Relaxed structures: In3PAsSb

The amount of Cd in In3PAsSb was varied, by putting it in place of one In atom (site 1 of 6) in cells of 24 and 12 atoms. In each cell the atoms and the lattice relaxed.

In3PAsSb (Pm), relaxed in r2SCAN (VASP):
{"group": "Pm", "cell": {"a": 7.595, "b": 4.371, "c": 10.721, "beta": 90.06}, "sites": [["As", "1a", 0.0069, 0, 0.7588], ["As", "1a", 0.3276, 0, 0.4166], ["In", "1a", 0.0206, 0, 0.0048], ["In", "1a", 0.3356, 0, 0.6653], ["In", "1a", 0.6514, 0, 0.3366], ["In", "1b", 0.1802, 0.5, 0.3227], ["In", "1b", 0.4796, 0.5, 0.9825], ["In", "1b", 0.8289, 0.5, 0.6873], ["P", "1b", 0.172, 0.5, 0.0818], ["P", "1b", 0.4932, 0.5, 0.7429], ["Sb", "1a", 0.6648, 0, 0.0762], ["Sb", "1b", 0.8392, 0.5, 0.4245]]}

In3PAsSb (Pm), relaxed in PBEsol (VASP):
{"group": "Pm", "cell": {"a": 7.559, "b": 4.352, "c": 10.671, "beta": 90.07}, "sites": [["As", "1a", 0.0068, 0, 0.7588], ["As", "1a", 0.327, 0, 0.4168], ["In", "1a", 0.0209, 0, 0.0051], ["In", "1a", 0.3357, 0, 0.6655], ["In", "1a", 0.6513, 0, 0.3367], ["In", "1b", 0.1803, 0.5, 0.3222], ["In", "1b", 0.4797, 0.5, 0.9823], ["In", "1b", 0.8285, 0.5, 0.6874], ["P", "1b", 0.1721, 0.5, 0.0817], ["P", "1b", 0.4931, 0.5, 0.7427], ["Sb", "1a", 0.665, 0, 0.0762], ["Sb", "1b", 0.8396, 0.5, 0.4245]]}

Cd substituting for In (site 1 of 6) in In3PAsSb (Pm), 8.33% Cd, relaxed in r2SCAN (VASP):
24
Lattice="0 -8.6416 0 7.6154 -4.3208 0.0272 0.0385 4.3208 10.7488" pbc="T T T"
Cd 0.258 -8.642 0.056
In 0.187 -4.321 0.066
Sb 5.069 -8.642 0.825
Sb 5.162 -4.321 0.802
P 1.312 -6.462 0.906
P 1.312 -2.18 0.906
In 1.392 -6.463 3.458
In 1.392 -2.179 3.458
In 4.953 -8.642 3.606
In 4.934 -4.321 3.555
As 2.518 -4.321 4.52
As 2.5 0 4.494
Sb 6.402 -6.464 4.581
Sb 6.402 -2.177 4.581
In 2.541 -4.321 7.183
In 2.566 0 7.168
In 6.338 -6.501 7.409
In 6.338 -2.14 7.409
P 3.781 -6.481 8.013
P 3.781 -2.161 8.013
As 0.068 -4.321 8.173
As 0.067 0 8.166
In 3.652 -2.115 10.582
In 3.652 2.115 10.582

Cd substituting for In (site 1 of 6) in In3PAsSb (Pm), 8.33% Cd, relaxed in PBEsol (VASP):
24
Lattice="0 -8.5949 0 7.5849 -4.2974 0.0325 0.0459 4.2974 10.7062" pbc="T T T"
Cd 0.267 -8.595 0.057
In 0.189 -4.297 0.066
Sb 5.051 -8.595 0.821
Sb 5.157 -4.297 0.793
P 1.303 -6.434 0.9
P 1.303 -2.16 0.9
In 1.392 -6.428 3.441
In 1.392 -2.167 3.441
In 4.916 -4.297 3.536
In 4.938 -8.595 3.592
As 2.509 -4.297 4.509
As 2.493 0 4.481
Sb 6.384 -6.427 4.57
Sb 6.384 -2.168 4.57
In 2.559 0 7.146
In 2.532 -4.297 7.164
In 6.31 -6.466 7.387
In 6.31 -2.129 7.387
P 3.769 -6.445 7.982
P 3.769 -2.15 7.982
As 0.069 0 8.134
As 0.067 -4.297 8.154
In 3.645 -2.101 10.54
In 3.645 2.101 10.54

Cd substituting for In (site 1 of 6) in In3PAsSb (Pm), 16.7% Cd, relaxed in r2SCAN (VASP):
12
Lattice="0 -4.3284 0 -7.6265 0 -0.0207 -0.03 0 -10.6829" pbc="T T T"
Cd -7.39 0 -10.625
Sb -2.487 0 -9.927
P -6.342 -2.164 -9.819
In -6.259 -2.164 -7.281
In -2.716 0 -7.154
Sb -1.243 -2.164 -6.178
As -5.145 0 -6.226
In -5.128 0 -3.554
In -1.342 -2.164 -3.338
P -3.891 -2.164 -2.731
As -7.627 0 -2.602
In -4.011 -2.164 -0.147

Cd substituting for In (site 1 of 6) in In3PAsSb (Pm), 16.7% Cd, relaxed in PBEsol (VASP):
12
Lattice="0 -4.301 0 -7.5911 0 -0.0218 -0.0316 0 -10.6215" pbc="T T T"
Cd -7.349 0 -10.562
Sb -2.458 0 -9.882
P -6.322 -2.151 -9.772
In -6.23 -2.151 -7.246
In -2.705 0 -7.121
As -5.123 0 -6.189
Sb -1.233 -2.151 -6.143
In -5.112 0 -3.528
In -1.346 -2.151 -3.319
P -3.877 -2.151 -2.715
As -0.008 0 -2.552
In -3.99 -2.151 -0.142
